Relaxed structures: Pd2AgSn4

Films of Pd2AgSn4 with (10-11) faces were cut to different thicknesses. Each has the bulk's composition, and bare surfaces. Indices refer to the conventional cell of the ordered crystal (R-3m). The in-plane lattice was held at the bulk's, and all atoms relaxed.

Pd2AgSn4 (R-3m), relaxed in r2SCAN+D3(BJ):
{"group": "R-3m", "cell": {"a": 4.357, "c": 27.65}, "sites": [["Ag", "3a", 0, 0, 0], ["Pd", "6c", 0, 0, 0.0993], ["Sn", "6c", 0, 0, 0.2001], ["Sn", "6c", 0, 0, 0.387]]}

The (10-11) surface of Pd2AgSn4 (R-3m), 3.7 Å film, relaxed in r2SCAN:
7
Lattice="4.3874 0 0 -2.1937 9.3504 0 0 0 15.8911" pbc="T T F"
Sn 0 1.917 7.051
Sn 2.194 5.946 7.172
Pd 2.194 3.31 7.61
Ag 2.194 0.516 7.946
Pd 0 7.072 8.281
Sn 0 4.436 8.719
Sn 2.194 8.466 8.84

The (10-11) surface of Pd2AgSn4 (R-3m), 3.7 Å film, relaxed in PBEsol:
7
Lattice="4.3557 0 0 -2.1779 9.2848 0 0 0 15.8911" pbc="T T F"
Sn 0 1.91 7.072
Sn 2.178 5.88 7.124
Pd 2.178 3.281 7.663
Ag 2.178 0.512 7.946
Pd 0 7.028 8.228
Sn 0 4.429 8.767
Sn 2.178 8.399 8.819

The (10-11) surface of Pd2AgSn4 (R-3m), 3.7 Å film, relaxed in r2SCAN+D3(BJ):
7
Lattice="4.3574 0 0 -2.1787 9.3028 0 0 0 15.8911" pbc="T T F"
Sn 0 1.913 7.021
Sn 2.179 5.919 7.136
Pd 2.179 3.296 7.6
Ag 2.179 0.513 7.946
Pd 0 7.033 8.291
Sn 0 4.411 8.755
Sn 2.179 8.416 8.87

The (10-11) surface of Pd2AgSn4 (R-3m), 7.5 Å film, relaxed in r2SCAN:
14
Lattice="4.3874 0 0 -2.1937 9.3504 0 0 0 19.631" pbc="T T F"
Sn 2.194 5.828 6.987
Sn 0 1.766 7.071
Pd 2.194 3.161 7.857
Pd 0 7.006 8.245
Ag 2.194 0.49 8.428
Sn 0 4.416 8.677
Sn 2.194 8.286 9.067
Sn 2.194 2.612 10.564
Sn 0 6.482 10.954
Ag 0 1.058 11.203
Pd 0 3.892 11.386
Pd 2.194 7.737 11.774
Sn 2.194 5.07 12.644
Sn 0 9.132 12.56

The (10-11) surface of Pd2AgSn4 (R-3m), 7.5 Å film, relaxed in PBEsol:
14
Lattice="4.3557 0 0 -2.1779 9.2848 0 0 0 19.631" pbc="T T F"
Sn 2.178 5.748 6.972
Sn 0 1.662 7.151
Pd 2.178 3.118 7.856
Pd 0 6.937 8.208
Ag 2.178 0.492 8.62
Sn 0 4.363 8.702
Sn 2.178 8.172 9.057
Sn 2.178 2.649 10.574
Sn 0 6.458 10.929
Ag 0 1.045 11.011
Pd 0 3.884 11.423
Pd 2.178 7.703 11.775
Sn 0 9.159 12.48
Sn 2.178 5.073 12.66

The (10-11) surface of Pd2AgSn4 (R-3m), 7.5 Å film, relaxed in r2SCAN+D3(BJ):
14
Lattice="4.3574 0 0 -2.1787 9.3028 0 0 0 19.631" pbc="T T F"
Sn 2.179 5.799 6.98
Sn 0 1.73 7.051
Pd 2.179 3.142 7.833
Pd 0 6.966 8.242
Ag 2.179 0.489 8.45
Sn 0 4.383 8.682
Sn 2.179 8.236 9.089
Sn 2.179 2.607 10.542
Sn 0 6.459 10.949
Ag 0 1.051 11.181
Pd 0 3.876 11.389
Pd 2.179 7.701 11.798
Sn 0 9.113 12.58
Sn 2.179 5.043 12.651

The (10-11) surface of Pd2AgSn4 (R-3m), 11.2 Å film, relaxed in r2SCAN:
21
Lattice="4.3874 0 0 -2.1937 9.3504 0 0 0 23.3709" pbc="T T F"
Sn 0 1.766 6.879
Sn 2.194 5.849 7.035
Pd 2.194 3.145 7.707
Ag 2.194 0.443 8.238
Pd 0 7 8.266
Sn 0 4.337 8.685
Sn 2.194 8.361 9.216
Sn 2.194 2.393 10.347
Sn 0 6.512 10.893
Pd 0 3.788 11.409
Ag 0 1.032 11.685
Pd 2.194 7.626 11.962
Sn 2.194 4.902 12.478
Sn 0 9.021 13.024
Sn 0 3.053 14.154
Sn 2.194 7.077 14.686
Ag 2.194 1.62 15.133
Pd 2.194 4.414 15.105
Pd 0 8.269 15.664
Sn 0 5.565 16.336
Sn 0 0.297 16.492

The (10-11) surface of Pd2AgSn4 (R-3m), 11.2 Å film, relaxed in PBEsol:
21
Lattice="4.3557 0 0 -2.1779 9.2848 0 0 0 23.3709" pbc="T T F"
Sn 0 1.776 6.895
Sn 2.178 5.855 7.081
Pd 2.178 3.16 7.708
Ag 2.178 0.465 8.209
Pd 0 6.998 8.29
Sn 0 4.333 8.713
Sn 2.178 8.377 9.266
Sn 2.178 2.35 10.333
Sn 0 6.472 10.903
Pd 0 3.748 11.402
Ag 0 1.025 11.685
Pd 2.178 7.585 11.969
Sn 2.178 4.862 12.468
Sn 0 8.984 13.038
Sn 0 2.957 14.105
Sn 2.178 7.001 14.658
Pd 2.178 4.336 15.081
Ag 2.178 1.584 15.162
Pd 0 8.174 15.663
Sn 0 5.479 16.29
Sn 0 0.273 16.476

The (10-11) surface of Pd2AgSn4 (R-3m), 11.2 Å film, relaxed in r2SCAN+D3(BJ):
21
Lattice="4.3574 0 0 -2.1787 9.3028 0 0 0 23.3709" pbc="T T F"
Sn 0 1.756 6.874
Sn 2.179 5.836 7.039
Pd 2.179 3.14 7.702
Ag 2.179 0.45 8.243
Pd 0 6.98 8.279
Sn 0 4.324 8.693
Sn 2.179 8.342 9.249
Sn 2.179 2.38 10.337
Sn 0 6.48 10.895
Pd 0 3.766 11.401
Ag 0 1.027 11.685
Pd 2.179 7.59 11.97
Sn 2.179 4.876 12.476
Sn 0 8.976 13.034
Sn 0 3.014 14.122
Sn 2.179 7.032 14.678
Ag 2.179 1.603 15.128
Pd 2.179 4.376 15.092
Pd 0 8.216 15.669
Sn 0 5.52 16.332
Sn 0 0.297 16.497
